Relaxed structures: PdPt3S3Te

In PdPt3S3Te, every S atom was replaced by O or Se. Each began in the structure of PdPt3S3Te, and the atoms and the lattice relaxed within its symmetry.

PdPt3Se3Te (Pm), held on the lattice of PdPt3S3Te, relaxed in PBEsol:
{"group": "Pm", "cell": {"a": 6.282, "b": 3.589, "c": 7.143, "beta": 90.5}, "sites": [["Pd", "1a", 0.0072, 0, 0.2432], ["Pt", "1a", 0.0048, 0, 0.7588], ["Pt", "1b", 0.4778, 0.5, 0.4959], ["Pt", "1b", 0.5097, 0.5, 0], ["Se", "1a", 0.2363, 0, 0.5026], ["Se", "1a", 0.2647, 0, 0.0027], ["Se", "1a", 0.7543, 0, 0.0008], ["Te", "1a", 0.7452, 0, 0.4959]]}
